Crystal record: Pd5Zn2Si (Pbam)

The starting structure is a calculated one from the Alexandria database (agm005969952).

How was it computed?
r2SCAN: meta-GGA DFT (our DFT code), gave the structure
HSE06: hybrid DFT (our DFT code), at the r2SCAN geometry
PBEsol: plane-wave DFT (our DFT code), relaxed for itself
PET-OMAD-S: machine-learned potential, relaxed for itself

Computing times, on virtual CPUs of a shared Intel Xeon server
Method | k-points | One run
r2SCAN (our DFT code) | 6×3×7 | 97 s on 2 CPUs
r2SCAN (VASP) | 6×3×7 | not given
PBEsol (our DFT code) | 6×3×7 | 2 min on 1 CPU
r2SCAN+D3(BJ) (our DFT code) | 6×3×7 | 2.6 min on 1 CPU
HSE06 (our DFT code) | 6×3×7 | 2.4 min on 8 CPUs
HSE12s (our DFT code) | 6×3×7 | 2.3 min on 8 CPUs
PET-OMAD-S | n/a | under 1 s on 1 CPU
One run is the wall time to compute the 16-atom cell from scratch, at fixed geometry with those k-points, plus any analysis of its bands, orbitals and charges, which differs between methods.

HSE06 tends to make a metal's bands too wide and its moments too large, so a GGA is often nearer to measurement. The density of states is a broadened average over interpolated bands, and can be 20% or more from the value at the Fermi level itself.

What does the calculation predict?
Formation energy (eV/atom): r2SCAN gives −0.607, PBEsol gives −0.622, PET-OMAD-S gives −0.633
Volume per atom (Å³): r2SCAN gives 14.08, PBEsol gives 13.82, PET-OMAD-S gives 13.83
Bulk modulus (GPa): PBEsol gives 182, PET-OMAD-S gives 168
Density of states within 0.4 eV of E_F (states/eV per atom): r2SCAN gives 0.27, HSE06 gives 0.21, PBEsol gives 0.27
Shear modulus (GPa): PBEsol gives 64, PET-OMAD-S gives 59
Debye temperature from elasticity (K): PBEsol gives 346, PET-OMAD-S gives 331
Highest phonon at Γ (cm⁻¹): PBEsol gives 353, PET-OMAD-S gives 353

It has no band gap in r2SCAN. It has none in HSE06 or HSE12s either.

What is known of its stability?
At 0 K, PBEsol finds no imaginary vibration at the zone centre.

Where are the atoms?
Orthorhombic, Pbam (No. 55), with a = 5.417 Å, b = 10.304 Å, c = 4.035 Å
Si 2c (0, 1/2, 0)
Zn 4h (0.354, 0.3551, 1/2)
Pd 2a (0, 0, 0), 4g (0.101, 0.2728, 0), 4h (0.323, 0.1009, 1/2)